Relaxed structures: TaNbCu3Al3

In TaNbCu3Al3, every Ta atom was replaced by Ti, Mo or W. Each began in the structure of TaNbCu3Al3, and the atoms and the lattice relaxed within its symmetry.

TaNbCu3Al3 (P4mm), relaxed in AM05 (VASP):
{"group": "P4mm", "cell": {"a": 3.837, "c": 7.878}, "sites": [["Al", "1a", 0, 0, 0.5279], ["Al", "2c", 0, 0.5, 0.2444], ["Cu", "1b", 0.5, 0.5, 0.9671], ["Cu", "2c", 0, 0.5, 0.7543], ["Nb", "1a", 0, 0, 0.9854], ["Ta", "1b", 0.5, 0.5, 0.5222]]}

TaNbCu3Al3 (P4mm), relaxed in BEEF-vdW (VASP):
{"group": "P4mm", "cell": {"a": 3.876, "c": 8.029}, "sites": [["Al", "1a", 0, 0, 0.5246], ["Al", "2c", 0, 0.5, 0.2449], ["Cu", "1b", 0.5, 0.5, 0.9713], ["Cu", "2c", 0, 0.5, 0.7539], ["Nb", "1a", 0, 0, 0.9884], ["Ta", "1b", 0.5, 0.5, 0.5182]]}

TaNbCu3Al3 (P4mm), relaxed in r2SCAN+rVV10+SOC (our DFT code):
{"group": "P4mm", "cell": {"a": 3.835, "c": 7.901}, "sites": [["Al", "1a", 0, 0, 0.5277], ["Al", "2c", 0, 0.5, 0.245], ["Cu", "1b", 0.5, 0.5, 0.9663], ["Cu", "2c", 0, 0.5, 0.7543], ["Nb", "1a", 0, 0, 0.9852], ["Ta", "1b", 0.5, 0.5, 0.5222]]}

TiNbCu3Al3 (P4mm), relaxed in PBEsol (our DFT code):
{"group": "P4mm", "cell": {"a": 3.873, "c": 7.659}, "sites": [["Al", "1a", 0, 0, 0.5283], ["Al", "2c", 0, 0.5, 0.2422], ["Cu", "1b", 0.5, 0.5, 0.9773], ["Cu", "2c", 0, 0.5, 0.7518], ["Nb", "1a", 0, 0, 0.9778], ["Ti", "1b", 0.5, 0.5, 0.5284]]}

TiNbCu3Al3 (P4mm), relaxed in AM05 (VASP):
{"group": "P4mm", "cell": {"a": 3.878, "c": 7.645}, "sites": [["Al", "1a", 0, 0, 0.5269], ["Al", "2c", 0, 0.5, 0.2427], ["Cu", "1b", 0.5, 0.5, 0.9784], ["Cu", "2c", 0, 0.5, 0.7515], ["Nb", "1a", 0, 0, 0.9781], ["Ti", "1b", 0.5, 0.5, 0.5282]]}

TiNbCu3Al3 (P4mm), relaxed in BEEF-vdW (VASP):
{"group": "P4mm", "cell": {"a": 3.917, "c": 7.789}, "sites": [["Al", "1a", 0, 0, 0.5224], ["Al", "2c", 0, 0.5, 0.2437], ["Cu", "1b", 0.5, 0.5, 0.9839], ["Cu", "2c", 0, 0.5, 0.7505], ["Nb", "1a", 0, 0, 0.9812], ["Ti", "1b", 0.5, 0.5, 0.5241]]}

TiNbCu3Al3 (P4mm), relaxed in r2SCAN+rVV10+SOC (our DFT code):
{"group": "P4mm", "cell": {"a": 3.879, "c": 7.657}, "sites": [["Al", "1a", 0, 0, 0.5265], ["Al", "2c", 0, 0.5, 0.2429], ["Cu", "1b", 0.5, 0.5, 0.9793], ["Cu", "2c", 0, 0.5, 0.7515], ["Nb", "1a", 0, 0, 0.9771], ["Ti", "1b", 0.5, 0.5, 0.5284]]}

TiNbCu3Al3 (P4mm), relaxed in HSE06 (our DFT code):
{"group": "P4mm", "cell": {"a": 3.906, "c": 7.69}, "sites": [["Al", "1a", 0, 0, 0.5268], ["Al", "2c", 0, 0.5, 0.2413], ["Cu", "1b", 0.5, 0.5, 0.9809], ["Cu", "2c", 0, 0.5, 0.7516], ["Nb", "1a", 0, 0, 0.9783], ["Ti", "1b", 0.5, 0.5, 0.5282]]}

MoNbCu3Al3 (P4mm), relaxed in PBEsol (our DFT code):
{"group": "P4mm", "cell": {"a": 3.76, "c": 7.969}, "sites": [["Al", "1a", 0, 0, 0.5288], ["Al", "2c", 0, 0.5, 0.2483], ["Cu", "1b", 0.5, 0.5, 0.9661], ["Cu", "2c", 0, 0.5, 0.7528], ["Mo", "1b", 0.5, 0.5, 0.514], ["Nb", "1a", 0, 0, 0.9887]]}

MoNbCu3Al3 (P4mm), relaxed in AM05 (VASP):
{"group": "P4mm", "cell": {"a": 3.763, "c": 7.953}, "sites": [["Al", "1a", 0, 0, 0.527], ["Al", "2c", 0, 0.5, 0.2486], ["Cu", "1b", 0.5, 0.5, 0.9678], ["Cu", "2c", 0, 0.5, 0.7524], ["Mo", "1b", 0.5, 0.5, 0.5143], ["Nb", "1a", 0, 0, 0.989]]}

MoNbCu3Al3 (P4mm), relaxed in BEEF-vdW (VASP):
{"group": "P4mm", "cell": {"a": 3.804, "c": 8.11}, "sites": [["Al", "1a", 0, 0, 0.5236], ["Al", "2c", 0, 0.5, 0.2486], ["Cu", "1b", 0.5, 0.5, 0.9717], ["Cu", "2c", 0, 0.5, 0.7523], ["Mo", "1b", 0.5, 0.5, 0.5105], ["Nb", "1a", 0, 0, 0.9922]]}

MoNbCu3Al3 (P4mm), relaxed in r2SCAN+rVV10+SOC (our DFT code):
{"group": "P4mm", "cell": {"a": 3.762, "c": 7.98}, "sites": [["Al", "1a", 0, 0, 0.5268], ["Al", "2c", 0, 0.5, 0.2489], ["Cu", "1b", 0.5, 0.5, 0.967], ["Cu", "2c", 0, 0.5, 0.7527], ["Mo", "1b", 0.5, 0.5, 0.5139], ["Nb", "1a", 0, 0, 0.9889]]}

MoNbCu3Al3 (P4mm), relaxed in HSE06 (our DFT code):
{"group": "P4mm", "cell": {"a": 3.777, "c": 8.039}, "sites": [["Al", "1a", 0, 0, 0.5252], ["Al", "2c", 0, 0.5, 0.2492], ["Cu", "1b", 0.5, 0.5, 0.9652], ["Cu", "2c", 0, 0.5, 0.7526], ["Mo", "1b", 0.5, 0.5, 0.513], ["Nb", "1a", 0, 0, 0.9929]]}

WNbCu3Al3 (P4mm), relaxed in PBEsol (our DFT code):
{"group": "P4mm", "cell": {"a": 3.769, "c": 7.939}, "sites": [["Al", "1a", 0, 0, 0.5297], ["Al", "2c", 0, 0.5, 0.2491], ["Cu", "1b", 0.5, 0.5, 0.9641], ["Cu", "2c", 0, 0.5, 0.7521], ["Nb", "1a", 0, 0, 0.989], ["W", "1b", 0.5, 0.5, 0.5149]]}

WNbCu3Al3 (P4mm), relaxed in AM05 (VASP):
{"group": "P4mm", "cell": {"a": 3.77, "c": 7.919}, "sites": [["Al", "1a", 0, 0, 0.5276], ["Al", "2c", 0, 0.5, 0.2496], ["Cu", "1b", 0.5, 0.5, 0.9656], ["Cu", "2c", 0, 0.5, 0.7515], ["Nb", "1a", 0, 0, 0.9895], ["W", "1b", 0.5, 0.5, 0.5152]]}

WNbCu3Al3 (P4mm), relaxed in BEEF-vdW (VASP):
{"group": "P4mm", "cell": {"a": 3.81, "c": 8.079}, "sites": [["Al", "1a", 0, 0, 0.5249], ["Al", "2c", 0, 0.5, 0.2495], ["Cu", "1b", 0.5, 0.5, 0.9696], ["Cu", "2c", 0, 0.5, 0.7515], ["Nb", "1a", 0, 0, 0.9926], ["W", "1b", 0.5, 0.5, 0.511]]}

WNbCu3Al3 (P4mm), relaxed in r2SCAN+rVV10+SOC (our DFT code):
{"group": "P4mm", "cell": {"a": 3.771, "c": 7.943}, "sites": [["Al", "1a", 0, 0, 0.5276], ["Al", "2c", 0, 0.5, 0.25], ["Cu", "1b", 0.5, 0.5, 0.9645], ["Cu", "2c", 0, 0.5, 0.7517], ["Nb", "1a", 0, 0, 0.9895], ["W", "1b", 0.5, 0.5, 0.515]]}

WNbCu3Al3 (P4mm), relaxed in HSE06 (our DFT code):
{"group": "P4mm", "cell": {"a": 3.785, "c": 8.011}, "sites": [["Al", "1a", 0, 0, 0.5261], ["Al", "2c", 0, 0.5, 0.2499], ["Cu", "1b", 0.5, 0.5, 0.9628], ["Cu", "2c", 0, 0.5, 0.7518], ["Nb", "1a", 0, 0, 0.9934], ["W", "1b", 0.5, 0.5, 0.5142]]}
